Relaxed structures: NbNi2

Biaxial strain was applied to NbNi2 in the (001) plane. Positive strain is tensile. The atoms and the rest of the lattice relaxed, so that the only stress is the imposed one.

NbNi2 (Immm), relaxed in MS1 (VASP):
{"group": "Immm", "cell": {"a": 2.797, "b": 3.473, "c": 7.85}, "sites": [["Nb", "2a", 0, 0, 0], ["Ni", "4i", 0, 0, 0.3287]]}

NbNi2 (Immm), relaxed in vdW-DF-cx (SIESTA):
{"group": "Immm", "cell": {"a": 2.734, "b": 3.541, "c": 7.838}, "sites": [["Nb", "2a", 0, 0, 0], ["Ni", "4i", 0, 0, 0.3281]]}

NbNi2 (Immm), +1.2% biaxial strain in the (001) plane, relaxed in r2SCAN (our DFT code):
{"group": "Immm", "cell": {"a": 2.838, "b": 3.53, "c": 7.803}, "sites": [["Nb", "2a", 0, 0, 0], ["Ni", "4i", 0, 0, 0.3297]]}

NbNi2 (Immm), +1.2% biaxial strain in the (001) plane, relaxed in PBEsol (our DFT code):
{"group": "Immm", "cell": {"a": 2.772, "b": 3.572, "c": 7.768}, "sites": [["Nb", "2a", 0, 0, 0], ["Ni", "4i", 0, 0, 0.3292]]}

NbNi2 (Immm), +1.2% biaxial strain in the (001) plane, relaxed in r2SCAN+rVV10 (our DFT code):
{"group": "Immm", "cell": {"a": 2.808, "b": 3.541, "c": 7.784}, "sites": [["Nb", "2a", 0, 0, 0], ["Ni", "4i", 0, 0, 0.3292]]}

NbNi2 (Immm), +1.2% biaxial strain in the (001) plane, relaxed in MS1 (VASP):
{"group": "Immm", "cell": {"a": 2.831, "b": 3.514, "c": 7.776}, "sites": [["Nb", "2a", 0, 0, 0], ["Ni", "4i", 0, 0, 0.3295]]}

NbNi2 (Immm), +1.2% biaxial strain in the (001) plane, relaxed in vdW-DF-cx (SIESTA):
{"group": "Immm", "cell": {"a": 2.766, "b": 3.584, "c": 7.763}, "sites": [["Nb", "2a", 0, 0, 0], ["Ni", "4i", 0, 0, 0.3288]]}

NbNi2 (Immm), +2.4% biaxial strain in the (001) plane, relaxed in r2SCAN (our DFT code):
{"group": "Immm", "cell": {"a": 2.872, "b": 3.572, "c": 7.735}, "sites": [["Nb", "2a", 0, 0, 0], ["Ni", "4i", 0, 0, 0.3303]]}

NbNi2 (Immm), +2.4% biaxial strain in the (001) plane, relaxed in PBEsol (our DFT code):
{"group": "Immm", "cell": {"a": 2.805, "b": 3.614, "c": 7.702}, "sites": [["Nb", "2a", 0, 0, 0], ["Ni", "4i", 0, 0, 0.3298]]}

NbNi2 (Immm), +2.4% biaxial strain in the (001) plane, relaxed in r2SCAN+rVV10 (our DFT code):
{"group": "Immm", "cell": {"a": 2.841, "b": 3.583, "c": 7.716}, "sites": [["Nb", "2a", 0, 0, 0], ["Ni", "4i", 0, 0, 0.3298]]}

NbNi2 (Immm), +2.4% biaxial strain in the (001) plane, relaxed in MS1 (VASP):
{"group": "Immm", "cell": {"a": 2.865, "b": 3.556, "c": 7.706}, "sites": [["Nb", "2a", 0, 0, 0], ["Ni", "4i", 0, 0, 0.3303]]}

NbNi2 (Immm), +2.4% biaxial strain in the (001) plane, relaxed in vdW-DF-cx (SIESTA):
{"group": "Immm", "cell": {"a": 2.799, "b": 3.626, "c": 7.707}, "sites": [["Nb", "2a", 0, 0, 0], ["Ni", "4i", 0, 0, 0.3297]]}

NbNi2 (Immm), +3.6% biaxial strain in the (001) plane, relaxed in r2SCAN (our DFT code):
{"group": "Immm", "cell": {"a": 2.905, "b": 3.614, "c": 7.671}, "sites": [["Nb", "2a", 0, 0, 0], ["Ni", "4i", 0, 0, 0.3309]]}

NbNi2 (Immm), +3.6% biaxial strain in the (001) plane, relaxed in PBEsol (our DFT code):
{"group": "Immm", "cell": {"a": 2.838, "b": 3.656, "c": 7.641}, "sites": [["Nb", "2a", 0, 0, 0], ["Ni", "4i", 0, 0, 0.3304]]}

NbNi2 (Immm), +3.6% biaxial strain in the (001) plane, relaxed in r2SCAN+rVV10 (our DFT code):
{"group": "Immm", "cell": {"a": 2.874, "b": 3.625, "c": 7.653}, "sites": [["Nb", "2a", 0, 0, 0], ["Ni", "4i", 0, 0, 0.3304]]}

NbNi2 (Immm), +3.6% biaxial strain in the (001) plane, relaxed in MS1 (VASP):
{"group": "Immm", "cell": {"a": 2.898, "b": 3.597, "c": 7.644}, "sites": [["Nb", "2a", 0, 0, 0], ["Ni", "4i", 0, 0, 0.3312]]}

NbNi2 (Immm), +3.6% biaxial strain in the (001) plane, relaxed in vdW-DF-cx (SIESTA):
{"group": "Immm", "cell": {"a": 2.832, "b": 3.668, "c": 7.646}, "sites": [["Nb", "2a", 0, 0, 0], ["Ni", "4i", 0, 0, 0.3298]]}

NbNi2 (Immm), +3.6% biaxial strain in the (001) plane, other dimensions held, relaxed in r2SCAN (our DFT code):
{"group": "Immm", "cell": {"a": 2.905, "b": 3.614, "c": 7.878}, "sites": [["Nb", "2a", 0, 0, 0], ["Ni", "4i", 0, 0, 0.3308]]}

NbNi2 (Immm), +3.6% biaxial strain in the (001) plane, other dimensions held, relaxed in PBEsol (our DFT code):
{"group": "Immm", "cell": {"a": 2.838, "b": 3.656, "c": 7.843}, "sites": [["Nb", "2a", 0, 0, 0], ["Ni", "4i", 0, 0, 0.3302]]}

NbNi2 (Immm), +3.6% biaxial strain in the (001) plane, other dimensions held, relaxed in r2SCAN+rVV10 (our DFT code):
{"group": "Immm", "cell": {"a": 2.874, "b": 3.625, "c": 7.859}, "sites": [["Nb", "2a", 0, 0, 0], ["Ni", "4i", 0, 0, 0.3302]]}

NbNi2 (Immm), +3.6% biaxial strain in the (001) plane, other dimensions held, relaxed in MS1 (VASP):
{"group": "Immm", "cell": {"a": 2.898, "b": 3.597, "c": 7.85}, "sites": [["Nb", "2a", 0, 0, 0], ["Ni", "4i", 0, 0, 0.3303]]}

NbNi2 (Immm), +3.6% biaxial strain in the (001) plane, other dimensions held, relaxed in vdW-DF-cx (SIESTA):
{"group": "Immm", "cell": {"a": 2.832, "b": 3.668, "c": 7.837}, "sites": [["Nb", "2a", 0, 0, 0], ["Ni", "4i", 0, 0, 0.3295]]}
